Relaxed structures: LiGaTe2

Hydrostatic pressure was applied to LiGaTe2. The atoms and the lattice relaxed at each pressure.

LiGaTe2 (I-42d), at 0.5 GPa, relaxed in PBEsol (VASP):
{"group": "I-42d", "cell": {"a": 6.278, "c": 11.723}, "sites": [["Ga", "4a", 0, 0, 0], ["Li", "4b", 0, 0, 0.5], ["Te", "8d", 0.2379, 0.75, 0.125]]}

LiGaTe2 (I-42d), at 0.5 GPa, relaxed in LDA (GPAW):
{"group": "I-42d", "cell": {"a": 6.184, "c": 11.624}, "sites": [["Ga", "4a", 0, 0, 0], ["Li", "4b", 0, 0, 0.5], ["Te", "8d", 0.2401, 0.75, 0.125]]}

LiGaTe2 (I-42d), at 1 GPa, relaxed in PBEsol (VASP):
{"group": "I-42d", "cell": {"a": 6.242, "c": 11.681}, "sites": [["Ga", "4a", 0, 0, 0], ["Li", "4b", 0, 0, 0.5], ["Te", "8d", 0.2396, 0.75, 0.125]]}

LiGaTe2 (I-42d), at 1 GPa, relaxed in LDA (GPAW):
{"group": "I-42d", "cell": {"a": 6.15, "c": 11.59}, "sites": [["Ga", "4a", 0, 0, 0], ["Li", "4b", 0, 0, 0.5], ["Te", "8d", 0.2417, 0.75, 0.125]]}

LiGaTe2 (I-42d), at 2 GPa, relaxed in PBEsol (VASP):
{"group": "I-42d", "cell": {"a": 6.173, "c": 11.612}, "sites": [["Ga", "4a", 0, 0, 0], ["Li", "4b", 0, 0, 0.5], ["Te", "8d", 0.2428, 0.75, 0.125]]}

LiGaTe2 (I-42d), at 2 GPa, relaxed in LDA (GPAW):
{"group": "I-42d", "cell": {"a": 6.089, "c": 11.529}, "sites": [["Ga", "4a", 0, 0, 0], ["Li", "4b", 0, 0, 0.5], ["Te", "8d", 0.2447, 0.75, 0.125]]}
